Monoclinic PtIrPd2Ge2Si2 from first principles

PtIrPd2Ge2Si2 was built from PtPd3Ge2Si2 (Pm; itself made from PdSi by substitution) by replacing 33.3% of the Pd by Ir in an ordered pattern.

Method
VASP relaxed the cell in PBEsol, with PBE PAW potentials (Si, Ge_d, Pd, Ir, Pt), a 500 eV cutoff, Gaussian smearing of 0.1 eV. A copy was also relaxed with the machine-learned potential MACE-MPA-0.

Computing times, on virtual CPUs of a shared server
Method | k-points | One run
PBEsol (VASP) | 7×11×6 | 3 min on 2 CPUs
SCAN (VASP) | 7×11×6 | 2.7 min on 8 CPUs
MACE-MPA-0 | n/a | under 1 s on 1 CPU
One run is the wall time to compute the 8-atom cell from scratch, at fixed geometry with those k-points, plus any analysis of its bands, orbitals and charges, which differs between methods.

The density of states is a broadened average over interpolated bands, and can be 20% or more from the value at the Fermi level itself.

Structure
data_PtIrPd2Ge2Si2
_symmetry_space_group_name_H-M 'Pm'
_symmetry_Int_Tables_number 6
_cell_length_a 5.598
_cell_length_b 3.561
_cell_length_c 6.085
_cell_angle_alpha 90
_cell_angle_beta 90.33
_cell_angle_gamma 90
loop_
_atom_site_label
_atom_site_fract_x
_atom_site_fract_y
_atom_site_fract_z
Si1 0.6735 0 0.926
Si2 0.1924 0 0.5789
Ge1 0.323 0.5 0.0863
Ge2 0.8117 0.5 0.4136
Ir1 0.5021 0 0.3113
Pd1 0.0024 0 0.1828
Pd2 0.9974 0.5 0.8022
Pt1 0.4975 0.5 0.6989

Properties
Formation energy (eV/atom): PBEsol gives −0.587, MACE-MPA-0 gives −0.524
Volume per atom (Å³): PBEsol gives 15.16, MACE-MPA-0 gives 15.62
Bulk modulus (GPa): MACE-MPA-0 gives 151
Density of states within 0.4 eV of E_F (states/eV per atom): PBEsol gives 0.25

It has no band gap in PBEsol.

Stability
At 0 K, MACE-MPA-0 finds no imaginary vibration in a supercell of 64 atoms. Its PBEsol energy of mixing from PtPd3Ge2Si2 and PtIr3Ge2Si2 in the Pm structure is −11 meV/atom.